RbMgCrF6 (P312)

The starting structure is a calculated one from the Alexandria database (agm005071683).

Method
We optimised the atoms and lattice with plane-wave HSE06 in our DFT code, keeping the symmetry. We then ran local-orbital PBEsol+U (SIESTA; U = 4 eV on Cr 3d) on the result. For comparison we relaxed it with r2SCAN (our DFT code).

Computing times, on virtual CPUs of a shared AMD EPYC server
Method | k-points | One run
HSE06 (our DFT code) | 6×6×4 | 91 s on 4 CPUs
HSE06 (VASP) | 4×4×3 | not given
r2SCAN (our DFT code) | 6×6×4 | 56 s on 1 CPU
PBEsol+U (SIESTA) | 6×6×4 | not given
r2SCAN+rVV10 (our DFT code) | 6×6×4 | 56 s on 1 CPU
TASK (VASP) | 6×6×4 | not given
PBEsol+DMFT (w2dynamics) | 8×8×6 | not given
One run is the wall time to compute the 9-atom cell from scratch, at fixed geometry with those k-points, plus any analysis of its bands, orbitals and charges, which differs between methods. Semilocal runs correct the energies, forces and stresses of HSE06 (VASP) for a coarse k-mesh, and a single run's time leaves them out. DMFT's k-points and times are for primitive cells, which can have fewer atoms, and one run covers its bands and all the iterations of its loop.

Bulk RbMgCrF6 was computed with parallel spins. At its relaxed geometry under PBEsol, the lower of two antiparallel starts ends within 15 meV per magnetic atom, so the true order is left open.

Structure
data_RbMgCrF6
_symmetry_space_group_name_H-M 'P312'
_symmetry_Int_Tables_number 149
_cell_length_a 5.254
_cell_length_b 5.254
_cell_length_c 6.133
_cell_angle_alpha 90
_cell_angle_beta 90
_cell_angle_gamma 120
loop_
_atom_site_label
_atom_site_fract_x
_atom_site_fract_y
_atom_site_fract_z
F1 0.3838 0.0123 0.3273
Mg1 0.3333 0.6667 0.5
Cr1 0.6667 0.3333 0.5
Rb1 0 0 0

Rb has 6 F at 2.82 Å; Mg has 6 F at 2.00 Å; Cr has 6 F at 1.92 Å.

Properties
Band gap (eV): HSE06 gives 5.95, r2SCAN gives 3.67, PBEsol+U gives 4.00
Formation energy (eV/atom): HSE06 gives −3.279, r2SCAN gives −3.366
Spin moment per atom (μB): HSE06 gives 0.33, r2SCAN gives 0.33, PBEsol+U gives 0.33
Volume per atom (Å³): HSE06 gives 16.29, r2SCAN gives 16.02

In HSE06 the valence edge is mainly Cr d and F p. Dynamical mean-field theory (PBEsol+DMFT in w2dynamics; U = 5.7 eV and J = 0.7 eV on Cr d; a static U of 12 eV on F p) describes the paramagnet at 600 K. Such results depend on U and J, and a gap is typically 0.6 eV off. The paramagnet is an insulator, whose states are 86% Cr d just below the gap and 92% just above. It has a gap of about 5.1 eV and unscreened d moments of up to 2.9 μB.

Experiment
A sample of this composition has been made, with a cell that fits Fd-3m (quoted by Babel et al., 1967).

Stability
At 0 K, PBEsol in our DFT code finds no imaginary vibration at the zone centre.